Relaxed structures: Sr2OsH6

In Sr2OsH6, one Sr atom in 8 was replaced by Na, Mg or La. All runs used one cell of 36 atoms, in which the atoms and the lattice relaxed.

Sr2OsH6 (Fm-3m), relaxed in SOGGA (VASP):
{"group": "Fm-3m", "cell": {"a": 7.533}, "sites": [["H", "24e", 0, 0, 0.2294], ["Os", "4a", 0, 0, 0], ["Sr", "8c", 0.25, 0.25, 0.25]]}

Sr2OsH6 (Fm-3m), relaxed in LDA (VASP):
{"group": "Fm-3m", "cell": {"a": 7.487}, "sites": [["H", "24e", 0, 0, 0.2306], ["Os", "4a", 0, 0, 0], ["Sr", "8c", 0.25, 0.25, 0.25]]}

Sr2OsH6 (Fm-3m), relaxed in r2SCAN+D3(BJ)-ATM (our DFT code):
{"group": "Fm-3m", "cell": {"a": 7.581}, "sites": [["H", "24e", 0, 0, 0.2273], ["Os", "4a", 0, 0, 0], ["Sr", "8c", 0.25, 0.25, 0.25]]}

Sr2OsH6 (Fm-3m), relaxed in optB88-vdW (CP2K):
{"group": "Fm-3m", "cell": {"a": 7.615}, "sites": [["H", "24e", 0, 0, 0.2289], ["Os", "4a", 0, 0, 0], ["Sr", "8c", 0.25, 0.25, 0.25]]}

Na substituting for Sr in Sr2OsH6 (Fm-3m), 1 in 8, spin-polarized, relaxed in r2SCAN (our DFT code):
{"group": "P-43m", "cell": {"a": 7.608}, "sites": [["H", "12i", 0.027, 0.2527, 0.2527], ["H", "12i", 0.2498, 0.2498, 0.4795], ["Na", "1a", 0, 0, 0], ["Os", "4e", 0.2527, 0.2527, 0.2527], ["Sr", "1b", 0.5, 0.5, 0.5], ["Sr", "3c", 0, 0.5, 0.5], ["Sr", "3d", 0, 0, 0.5]]}

Na substituting for Sr in Sr2OsH6 (Fm-3m), 1 in 8, spin-polarized, relaxed in PBEsol (our DFT code):
{"group": "P-43m", "cell": {"a": 7.537}, "sites": [["H", "12i", 0.0248, 0.2522, 0.2522], ["H", "12i", 0.2495, 0.2495, 0.4821], ["Na", "1a", 0, 0, 0], ["Os", "4e", 0.2529, 0.2529, 0.2529], ["Sr", "1b", 0.5, 0.5, 0.5], ["Sr", "3c", 0, 0.5, 0.5], ["Sr", "3d", 0, 0, 0.5]]}

Na substituting for Sr in Sr2OsH6 (Fm-3m), 1 in 8, spin-polarized, relaxed in SOGGA (VASP):
{"group": "P-43m", "cell": {"a": 7.52}, "sites": [["H", "12i", 0.0239, 0.2516, 0.2516], ["H", "12i", 0.2493, 0.2493, 0.483], ["Na", "1a", 0, 0, 0], ["Os", "4e", 0.2528, 0.2528, 0.2528], ["Sr", "1b", 0.5, 0.5, 0.5], ["Sr", "3c", 0, 0.5, 0.5], ["Sr", "3d", 0, 0, 0.5]]}

Na substituting for Sr in Sr2OsH6 (Fm-3m), 1 in 8, spin-polarized, relaxed in LDA (VASP):
{"group": "P-43m", "cell": {"a": 7.467}, "sites": [["H", "12i", 0.0222, 0.2507, 0.2507], ["H", "12i", 0.2494, 0.2494, 0.484], ["Na", "1a", 0, 0, 0], ["Os", "4e", 0.2524, 0.2524, 0.2524], ["Sr", "1b", 0.5, 0.5, 0.5], ["Sr", "3c", 0, 0.5, 0.5], ["Sr", "3d", 0, 0, 0.5]]}

Na substituting for Sr in Sr2OsH6 (Fm-3m), 1 in 8, spin-polarized, relaxed in r2SCAN+D3(BJ)-ATM (our DFT code):
{"group": "P-43m", "cell": {"a": 7.57}, "sites": [["H", "12i", 0.0258, 0.2522, 0.2522], ["H", "12i", 0.2496, 0.2496, 0.4803], ["Na", "1a", 0, 0, 0], ["Os", "4e", 0.2524, 0.2524, 0.2524], ["Sr", "1b", 0.5, 0.5, 0.5], ["Sr", "3c", 0, 0.5, 0.5], ["Sr", "3d", 0, 0, 0.5]]}

Mg substituting for Sr in Sr2OsH6 (Fm-3m), 1 in 8, relaxed in r2SCAN (our DFT code):
{"group": "P-43m", "cell": {"a": 7.513}, "sites": [["H", "12i", 0.0157, 0.2441, 0.2441], ["H", "12i", 0.2471, 0.2471, 0.4735], ["Mg", "1a", 0, 0, 0], ["Os", "4e", 0.2434, 0.2434, 0.2434], ["Sr", "1b", 0.5, 0.5, 0.5], ["Sr", "3c", 0, 0.5, 0.5], ["Sr", "3d", 0, 0, 0.5]]}

Mg substituting for Sr in Sr2OsH6 (Fm-3m), 1 in 8, relaxed in PBEsol (our DFT code):
{"group": "P-43m", "cell": {"a": 7.447}, "sites": [["H", "12i", 0.0134, 0.2444, 0.2444], ["H", "12i", 0.2472, 0.2472, 0.4759], ["Mg", "1a", 0, 0, 0], ["Os", "4e", 0.2436, 0.2436, 0.2436], ["Sr", "1b", 0.5, 0.5, 0.5], ["Sr", "3c", 0, 0.5, 0.5], ["Sr", "3d", 0, 0, 0.5]]}

Mg substituting for Sr in Sr2OsH6 (Fm-3m), 1 in 8, relaxed in SOGGA (VASP):
{"group": "P-43m", "cell": {"a": 7.43}, "sites": [["H", "12i", 0.0122, 0.2439, 0.2439], ["H", "12i", 0.2471, 0.2471, 0.4766], ["Mg", "1a", 0, 0, 0], ["Os", "4e", 0.2434, 0.2434, 0.2434], ["Sr", "1b", 0.5, 0.5, 0.5], ["Sr", "3c", 0, 0.5, 0.5], ["Sr", "3d", 0, 0, 0.5]]}

Mg substituting for Sr in Sr2OsH6 (Fm-3m), 1 in 8, relaxed in LDA (VASP):
{"group": "P-43m", "cell": {"a": 7.388}, "sites": [["H", "12i", 0.0112, 0.2439, 0.2439], ["H", "12i", 0.2472, 0.2472, 0.4777], ["Mg", "1a", 0, 0, 0], ["Os", "4e", 0.2434, 0.2434, 0.2434], ["Sr", "1b", 0.5, 0.5, 0.5], ["Sr", "3c", 0, 0.5, 0.5], ["Sr", "3d", 0, 0, 0.5]]}

Mg substituting for Sr in Sr2OsH6 (Fm-3m), 1 in 8, relaxed in r2SCAN+D3(BJ)-ATM (our DFT code):
{"group": "P-43m", "cell": {"a": 7.478}, "sites": [["H", "12i", 0.0146, 0.2438, 0.2438], ["H", "12i", 0.2471, 0.2471, 0.4744], ["Mg", "1a", 0, 0, 0], ["Os", "4e", 0.2433, 0.2433, 0.2433], ["Sr", "1b", 0.5, 0.5, 0.5], ["Sr", "3c", 0, 0.5, 0.5], ["Sr", "3d", 0, 0, 0.5]]}

Mg substituting for Sr in Sr2OsH6 (Fm-3m), 1 in 8, relaxed in HSE06 (our DFT code):
{"group": "P-43m", "cell": {"a": 7.502}, "sites": [["H", "12i", 0.0151, 0.2439, 0.2439], ["H", "12i", 0.2469, 0.2469, 0.4738], ["Mg", "1a", 0, 0, 0], ["Os", "4e", 0.2434, 0.2434, 0.2434], ["Sr", "1b", 0.5, 0.5, 0.5], ["Sr", "3c", 0, 0.5, 0.5], ["Sr", "3d", 0, 0, 0.5]]}

La substituting for Sr in Sr2OsH6 (Fm-3m), 1 in 8, relaxed in r2SCAN (our DFT code):
{"group": "P-43m", "cell": {"a": 7.608}, "sites": [["H", "12i", 0.0184, 0.2465, 0.2465], ["H", "12i", 0.2478, 0.2478, 0.4726], ["La", "1a", 0, 0, 0], ["Os", "4e", 0.2455, 0.2455, 0.2455], ["Sr", "1b", 0.5, 0.5, 0.5], ["Sr", "3c", 0, 0.5, 0.5], ["Sr", "3d", 0, 0, 0.5]]}

La substituting for Sr in Sr2OsH6 (Fm-3m), 1 in 8, relaxed in PBEsol (our DFT code):
{"group": "P-43m", "cell": {"a": 7.534}, "sites": [["H", "12i", 0.0156, 0.2461, 0.2461], ["H", "12i", 0.2478, 0.2478, 0.4749], ["La", "1a", 0, 0, 0], ["Os", "4e", 0.2453, 0.2453, 0.2453], ["Sr", "1b", 0.5, 0.5, 0.5], ["Sr", "3c", 0, 0.5, 0.5], ["Sr", "3d", 0, 0, 0.5]]}

La substituting for Sr in Sr2OsH6 (Fm-3m), 1 in 8, relaxed in SOGGA (VASP):
{"group": "P-43m", "cell": {"a": 7.517}, "sites": [["H", "12i", 0.0144, 0.2458, 0.2458], ["H", "12i", 0.2477, 0.2477, 0.4756], ["La", "1a", 0, 0, 0], ["Os", "4e", 0.245, 0.245, 0.245], ["Sr", "1b", 0.5, 0.5, 0.5], ["Sr", "3c", 0, 0.5, 0.5], ["Sr", "3d", 0, 0, 0.5]]}

La substituting for Sr in Sr2OsH6 (Fm-3m), 1 in 8, relaxed in LDA (VASP):
{"group": "P-43m", "cell": {"a": 7.477}, "sites": [["H", "12i", 0.0138, 0.2463, 0.2463], ["H", "12i", 0.248, 0.248, 0.477], ["La", "1a", 0, 0, 0], ["Os", "4e", 0.2455, 0.2455, 0.2455], ["Sr", "1b", 0.5, 0.5, 0.5], ["Sr", "3c", 0, 0.5, 0.5], ["Sr", "3d", 0, 0, 0.5]]}

La substituting for Sr in Sr2OsH6 (Fm-3m), 1 in 8, relaxed in r2SCAN+D3(BJ)-ATM (our DFT code):
{"group": "P-43m", "cell": {"a": 7.574}, "sites": [["H", "12i", 0.0176, 0.2467, 0.2467], ["H", "12i", 0.248, 0.248, 0.4737], ["La", "1a", 0, 0, 0], ["Os", "4e", 0.2456, 0.2456, 0.2456], ["Sr", "1b", 0.5, 0.5, 0.5], ["Sr", "3c", 0, 0.5, 0.5], ["Sr", "3d", 0, 0, 0.5]]}

La substituting for Sr in Sr2OsH6 (Fm-3m), 1 in 8, relaxed in HSE06 (VASP):
{"group": "P-43m", "cell": {"a": 7.601}, "sites": [["H", "12i", 0.0172, 0.2457, 0.2457], ["H", "12i", 0.2478, 0.2478, 0.4729], ["La", "1a", 0, 0, 0], ["Os", "4e", 0.245, 0.245, 0.245], ["Sr", "1b", 0.5, 0.5, 0.5], ["Sr", "3c", 0, 0.5, 0.5], ["Sr", "3d", 0, 0, 0.5]]}
